Relaxed structures: LiHg3

In strained LiHg3, one Li atom in 6 was replaced by Mg, Cu or In. All runs used one cell of 24 atoms, in which the atoms and the lattice normal to the strained plane relaxed.

Mg substituting for Li in LiHg3 (P63/mmc), under +1.2% of biaxial strain in the (0001) plane, 1 in 6, relaxed in PBEsol:
{"group": "R32", "cell": {"a": 10.942, "c": 14.238}, "sites": [["Hg", "9d", 0, 0.5027, 0], ["Hg", "9e", 0, 0.161, 0.5], ["Hg", "18f", 0.0005, 0.1644, 0.1676], ["Hg", "18f", 0.0033, 0.5074, 0.3329], ["Li", "6c", 0, 0, 0.3332], ["Li", "9e", 0, 0.6672, 0.5], ["Mg", "3a", 0, 0, 0]]}

In substituting for Li in LiHg3 (P63/mmc), under +1.2% of biaxial strain in the (0001) plane, 1 in 6, relaxed in PBEsol:
{"group": "R32", "cell": {"a": 10.942, "c": 14.516}, "sites": [["Hg", "9d", 0, 0.5032, 0], ["Hg", "9e", 0, 0.1606, 0.5], ["Hg", "18f", 0.0011, 0.1675, 0.1699], ["Hg", "18f", 0.0072, 0.5092, 0.3321], ["In", "3a", 0, 0, 0], ["Li", "6c", 0, 0, 0.3326], ["Li", "9e", 0, 0.6661, 0.5]]}
